Relaxed structures: SnGeSe4

In SnGeSe4, every Se atom was replaced by O, S or Te. Each began in the structure of SnGeSe4, and the atoms and the lattice relaxed within its symmetry.

SnGeSe4 (P-3m1), relaxed in rVV10:
{"group": "P-3m1", "cell": {"a": 3.837, "c": 11.844}, "sites": [["Ge", "1a", 0, 0, 0], ["Se", "2d", "1/3", "2/3", 0.361], ["Se", "2d", "1/3", "2/3", 0.8734], ["Sn", "1b", 0, 0, 0.5]]}

SnGeO4 (P-3m1), relaxed in rVV10:
{"group": "P-3m1", "cell": {"a": 3.105, "c": 9.053}, "sites": [["Ge", "1a", 0, 0, 0], ["O", "2d", "1/3", "2/3", 0.3806], ["O", "2d", "1/3", "2/3", 0.8982], ["Sn", "1b", 0, 0, 0.5]]}

SnGeS4 (P-3m1), held on the lattice of SnGeSe4, relaxed in rVV10:
{"group": "P-3m1", "cell": {"a": 3.838, "c": 11.846}, "sites": [["Ge", "1a", 0, 0, 0], ["S", "2d", "1/3", "2/3", 0.3759], ["S", "2d", "1/3", "2/3", 0.8875], ["Sn", "1b", 0, 0, 0.5]]}
